Tetragonal Sb5Se4 from first principles

This crystal was derived from Nb5Se4 (I4/m) by replacing Nb by Sb.

Our DFT code relaxed the cell in r2SCAN, with our DFT code's soft PAW datasets, plane waves to 500 eV, Gaussian smearing of 0.1 eV. A copy was also relaxed with PBEsol (our DFT code), the machine-learned potential PET-OMAD-S and r2SCAN+D3(BJ) (our DFT code).

Computing times, on virtual CPUs of a shared AMD EPYC server
Method | k-points | One run
r2SCAN (our DFT code) | 10×10×10 | 2.7 min on 2 CPUs
r2SCAN (VASP) | 10×10×10 | not given
PBEsol (our DFT code) | 10×10×10 | 69 s on 2 CPUs
r2SCAN+D3(BJ) (our DFT code) | 10×10×10 | 79 s on 2 CPUs
TM (VASP) | 10×10×10 | not given
PET-OMAD-S | n/a | under 1 s on 1 CPU
One run is the wall time to compute the 9-atom cell from scratch, at fixed geometry with those k-points, plus any analysis of its bands, orbitals and charges, which differs between methods.

An atom moved by 0.9 Å as the cell relaxed, so its bonds may not be those that it was built with. A machine-learned potential finds that this structure, once disturbed, distorts and gains at least 132 meV per atom. The density of states is a broadened average over interpolated bands, and can be 20% or more from the value at the Fermi level itself.

The crystal is tetragonal (I4/m). Its primitive cell in POSCAR format:
Sb5Se4
1.0
0 0 -3.6474
6.1007 -6.1007 -1.8237
-6.1007 -6.1007 1.8237
Se Sb
4 5
Direct
0.6883 0.3184 0.6949
0.3117 0.6816 0.3051
0.0067 0.3051 0.3184
0.9933 0.6949 0.6816
0 0 0
0.6075 0.0889 0.304
0.3925 0.9111 0.696
0.6965 0.696 0.0889
0.3035 0.304 0.9111

At 0 K, PET-OMAD-S finds it unstable, with imaginary vibration at the zone centre (down to 81i cm⁻¹). In r2SCAN it is unstable against its elements.

Method | Formation energy (eV/atom) | Volume per atom (Å³) | Density of states at E_F (states/eV per atom)
r2SCAN | 0.043 | 30.17 | 0.32
PBEsol | 0.029 | 26.20 | 0.37
PET-OMAD-S | 0.023 | 26.04 | n/a
r2SCAN+D3(BJ) | 0.040 | 28.20 | 0.32

It has no band gap in r2SCAN, and the states at the Fermi level are mainly Sb p and Se p.